Mn2FeCoNi12 (I4/mmm)

This crystal was built from MnCoNi6 (P4/mmm; itself made from Ni3Fe by substitution) by replacing 50% of the Co by Fe in an ordered pattern.

How was it computed?
Structure relaxed by PBEsol in the program Quantum ESPRESSO. Also run on that structure: all-electron LDA (VWN) (FLEUR). Relaxed separately: the machine-learned potential PET-OMat-S.

Computing times, on virtual CPUs of a shared server
Method | k-points | One run
PBEsol (Quantum ESPRESSO) | 6×6×6 | 6.9 min on 16 CPUs
LDA (VWN) (FLEUR) | 6×6×6 | not given
PET-OMat-S | n/a | under 1 s on 1 CPU
One run is the wall time to compute the 16-atom cell from scratch, at fixed geometry with those k-points, plus any analysis of its bands, orbitals and charges, which differs between methods.

The formation energy's elemental references include antiferromagnetic fcc Mn. The spins were started parallel, and another order may lie lower.

Where are the atoms?
The crystal is tetragonal (I4/mmm). Its primitive cell in extended XYZ format, in Å:
16
Lattice="-3.4937 3.4937 0 -3.4937 -3.4937 0 3.4937 0 7.0044" pbc="T T T"
Mn 0 0 0.01
Mn 0 0 6.995
Fe 0 0 3.502
Co -3.494 0 3.502
Ni -1.747 -1.747 0
Ni -1.747 1.747 0
Ni -5.232 0 1.785
Ni -1.755 0 1.785
Ni -3.494 -1.739 1.785
Ni -3.494 1.739 1.785
Ni -1.747 -1.747 3.502
Ni -1.747 1.747 3.502
Ni 1.755 0 5.219
Ni -1.755 0 5.219
Ni 0 1.755 5.219
Ni 0 -1.755 5.219

What is known of its stability?
At 0 K, PET-OMat-S finds no imaginary vibration in a supercell of 64 atoms.

What does the calculation predict?
Property | PBEsol | PET-OMat-S | LDA (VWN)
Formation energy (eV/atom) | −0.063 | −0.081 | n/a
Spin moment per atom (μB) | 1.18 | n/a | 1.10
Volume per atom (Å³) | 10.69 | 11.11 | n/a
Bulk modulus (GPa) | n/a | 173 | n/a

It has no band gap in PBEsol, and the states at the Fermi level are mainly Ni d. Local-orbital LDA in the program CP2K has no result, as it didn't converge within the allowed steps.